Relaxed structures: Hf3ZrN4

In Hf3ZrN4, every Zr atom was replaced by Ti, Nb or In. Each began in the structure of Hf3ZrN4, and the atoms and the lattice relaxed within its symmetry.

Hf3InN4 (Pm-3m), relaxed in PBE (VASP):
{"group": "Pm-3m", "cell": {"a": 4.597}, "sites": [["Hf", "3d", 0, 0, 0.5], ["In", "1b", 0.5, 0.5, 0.5], ["N", "1a", 0, 0, 0], ["N", "3c", 0, 0.5, 0.5]]}

Hf3TiN4 (Pm-3m), held on the lattice of Hf3ZrN4, relaxed in PBE (VASP):
{"group": "Pm-3m", "cell": {"a": 4.55}, "sites": [["Hf", "3d", 0, 0, 0.5], ["N", "1a", 0, 0, 0], ["N", "3c", 0, 0.5, 0.5], ["Ti", "1b", 0.5, 0.5, 0.5]]}
